Relaxed structures: ZrHg2Sb

Biaxial strain was applied to ZrHg2Sb in the (001) plane. Positive strain is tensile. The atoms and the rest of the lattice relaxed, so that the only stress is the imposed one.

ZrHg2Sb (I-4m2), relaxed in r2SCAN (VASP):
{"group": "I-4m2", "cell": {"a": 4.307, "c": 9.676}, "sites": [["Hg", "2b", 0, 0, 0.5], ["Hg", "2d", 0, 0.5, 0.75], ["Sb", "2c", 0, 0.5, 0.25], ["Zr", "2a", 0, 0, 0]]}

ZrHg2Sb (I-4m2), relaxed in LDA (GPAW):
{"group": "I-4m2", "cell": {"a": 4.225, "c": 9.454}, "sites": [["Hg", "2b", 0, 0, 0.5], ["Hg", "2d", 0, 0.5, 0.75], ["Sb", "2c", 0, 0.5, 0.25], ["Zr", "2a", 0, 0, 0]]}

ZrHg2Sb (I-4m2), relaxed in SCAN+rVV10 (VASP):
{"group": "I-4m2", "cell": {"a": 4.242, "c": 9.692}, "sites": [["Hg", "2b", 0, 0, 0.5], ["Hg", "2d", 0, 0.5, 0.75], ["Sb", "2c", 0, 0.5, 0.25], ["Zr", "2a", 0, 0, 0]]}

ZrHg2Sb (I-4m2), -0.8% biaxial strain in the (001) plane, relaxed in r2SCAN (VASP):
{"group": "I-4m2", "cell": {"a": 4.273, "c": 9.752}, "sites": [["Hg", "2b", 0, 0, 0.5], ["Hg", "2d", 0, 0.5, 0.75], ["Sb", "2c", 0, 0.5, 0.25], ["Zr", "2a", 0, 0, 0]]}

ZrHg2Sb (I-4m2), -0.8% biaxial strain in the (001) plane, relaxed in PBEsol (ABINIT):
{"group": "I-4m2", "cell": {"a": 4.229, "c": 9.61}, "sites": [["Hg", "2b", 0, 0, 0.5], ["Hg", "2d", 0, 0.5, 0.75], ["Sb", "2c", 0, 0.5, 0.25], ["Zr", "2a", 0, 0, 0]]}

ZrHg2Sb (I-4m2), -0.8% biaxial strain in the (001) plane, relaxed in LDA (GPAW):
{"group": "I-4m2", "cell": {"a": 4.191, "c": 9.527}, "sites": [["Hg", "2b", 0, 0, 0.5], ["Hg", "2d", 0, 0.5, 0.75], ["Sb", "2c", 0, 0.5, 0.25], ["Zr", "2a", 0, 0, 0]]}

ZrHg2Sb (I-4m2), -0.8% biaxial strain in the (001) plane, relaxed in SCAN+rVV10 (VASP):
{"group": "I-4m2", "cell": {"a": 4.208, "c": 9.77}, "sites": [["Hg", "2b", 0, 0, 0.5], ["Hg", "2d", 0, 0.5, 0.75], ["Sb", "2c", 0, 0.5, 0.25], ["Zr", "2a", 0, 0, 0]]}

ZrHg2Sb (I-4m2), -0.8% biaxial strain in the (001) plane, relaxed in HSE06 (VASP):
{"group": "I-4m2", "cell": {"a": 4.266, "c": 9.679}, "sites": [["Hg", "2b", 0, 0, 0.5], ["Hg", "2d", 0, 0.5, 0.75], ["Sb", "2c", 0, 0.5, 0.25], ["Zr", "2a", 0, 0, 0]]}

ZrHg2Sb (I-4m2), -1.6% biaxial strain in the (001) plane, relaxed in r2SCAN (VASP):
{"group": "I-4m2", "cell": {"a": 4.238, "c": 9.826}, "sites": [["Hg", "2b", 0, 0, 0.5], ["Hg", "2d", 0, 0.5, 0.75], ["Sb", "2c", 0, 0.5, 0.25], ["Zr", "2a", 0, 0, 0]]}

ZrHg2Sb (I-4m2), -1.6% biaxial strain in the (001) plane, relaxed in PBEsol (ABINIT):
{"group": "I-4m2", "cell": {"a": 4.195, "c": 9.681}, "sites": [["Hg", "2b", 0, 0, 0.5], ["Hg", "2d", 0, 0.5, 0.75], ["Sb", "2c", 0, 0.5, 0.25], ["Zr", "2a", 0, 0, 0]]}

ZrHg2Sb (I-4m2), -1.6% biaxial strain in the (001) plane, relaxed in LDA (GPAW):
{"group": "I-4m2", "cell": {"a": 4.158, "c": 9.599}, "sites": [["Hg", "2b", 0, 0, 0.5], ["Hg", "2d", 0, 0.5, 0.75], ["Sb", "2c", 0, 0.5, 0.25], ["Zr", "2a", 0, 0, 0]]}

ZrHg2Sb (I-4m2), -1.6% biaxial strain in the (001) plane, relaxed in SCAN+rVV10 (VASP):
{"group": "I-4m2", "cell": {"a": 4.174, "c": 9.846}, "sites": [["Hg", "2b", 0, 0, 0.5], ["Hg", "2d", 0, 0.5, 0.75], ["Sb", "2c", 0, 0.5, 0.25], ["Zr", "2a", 0, 0, 0]]}

ZrHg2Sb (I-4m2), -1.6% biaxial strain in the (001) plane, relaxed in HSE06 (VASP):
{"group": "I-4m2", "cell": {"a": 4.232, "c": 9.751}, "sites": [["Hg", "2b", 0, 0, 0.5], ["Hg", "2d", 0, 0.5, 0.75], ["Sb", "2c", 0, 0.5, 0.25], ["Zr", "2a", 0, 0, 0]]}

ZrHg2Sb (I-4m2), -2.4% biaxial strain in the (001) plane, relaxed in r2SCAN (VASP):
{"group": "I-4m2", "cell": {"a": 4.204, "c": 9.898}, "sites": [["Hg", "2b", 0, 0, 0.5], ["Hg", "2d", 0, 0.5, 0.75], ["Sb", "2c", 0, 0.5, 0.25], ["Zr", "2a", 0, 0, 0]]}

ZrHg2Sb (I-4m2), -2.4% biaxial strain in the (001) plane, relaxed in PBEsol (ABINIT):
{"group": "I-4m2", "cell": {"a": 4.16, "c": 9.752}, "sites": [["Hg", "2b", 0, 0, 0.5], ["Hg", "2d", 0, 0.5, 0.75], ["Sb", "2c", 0, 0.5, 0.25], ["Zr", "2a", 0, 0, 0]]}

ZrHg2Sb (I-4m2), -2.4% biaxial strain in the (001) plane, relaxed in LDA (GPAW):
{"group": "I-4m2", "cell": {"a": 4.124, "c": 9.671}, "sites": [["Hg", "2b", 0, 0, 0.5], ["Hg", "2d", 0, 0.5, 0.75], ["Sb", "2c", 0, 0.5, 0.25], ["Zr", "2a", 0, 0, 0]]}

ZrHg2Sb (I-4m2), -2.4% biaxial strain in the (001) plane, relaxed in SCAN+rVV10 (VASP):
{"group": "I-4m2", "cell": {"a": 4.14, "c": 9.921}, "sites": [["Hg", "2b", 0, 0, 0.5], ["Hg", "2d", 0, 0.5, 0.75], ["Sb", "2c", 0, 0.5, 0.25], ["Zr", "2a", 0, 0, 0]]}

ZrHg2Sb (I-4m2), -2.4% biaxial strain in the (001) plane, relaxed in HSE06 (VASP):
{"group": "I-4m2", "cell": {"a": 4.198, "c": 9.824}, "sites": [["Hg", "2b", 0, 0, 0.5], ["Hg", "2d", 0, 0.5, 0.75], ["Sb", "2c", 0, 0.5, 0.25], ["Zr", "2a", 0, 0, 0]]}

ZrHg2Sb (I-4m2), -2.4% biaxial strain in the (001) plane, other dimensions held, relaxed in r2SCAN (VASP):
{"group": "I-4m2", "cell": {"a": 4.204, "c": 9.676}, "sites": [["Hg", "2b", 0, 0, 0.5], ["Hg", "2d", 0, 0.5, 0.75], ["Sb", "2c", 0, 0.5, 0.25], ["Zr", "2a", 0, 0, 0]]}

ZrHg2Sb (I-4m2), -2.4% biaxial strain in the (001) plane, other dimensions held, relaxed in PBEsol (ABINIT):
{"group": "I-4m2", "cell": {"a": 4.16, "c": 9.538}, "sites": [["Hg", "2b", 0, 0, 0.5], ["Hg", "2d", 0, 0.5, 0.75], ["Sb", "2c", 0, 0.5, 0.25], ["Zr", "2a", 0, 0, 0]]}

ZrHg2Sb (I-4m2), -2.4% biaxial strain in the (001) plane, other dimensions held, relaxed in LDA (GPAW):
{"group": "I-4m2", "cell": {"a": 4.124, "c": 9.454}, "sites": [["Hg", "2b", 0, 0, 0.5], ["Hg", "2d", 0, 0.5, 0.75], ["Sb", "2c", 0, 0.5, 0.25], ["Zr", "2a", 0, 0, 0]]}

ZrHg2Sb (I-4m2), -2.4% biaxial strain in the (001) plane, other dimensions held, relaxed in SCAN+rVV10 (VASP):
{"group": "I-4m2", "cell": {"a": 4.14, "c": 9.692}, "sites": [["Hg", "2b", 0, 0, 0.5], ["Hg", "2d", 0, 0.5, 0.75], ["Sb", "2c", 0, 0.5, 0.25], ["Zr", "2a", 0, 0, 0]]}

ZrHg2Sb (I-4m2), -2.4% biaxial strain in the (001) plane, other dimensions held, relaxed in HSE06 (VASP):
{"group": "I-4m2", "cell": {"a": 4.198, "c": 9.61}, "sites": [["Hg", "2b", 0, 0, 0.5], ["Hg", "2d", 0, 0.5, 0.75], ["Sb", "2c", 0, 0.5, 0.25], ["Zr", "2a", 0, 0, 0]]}
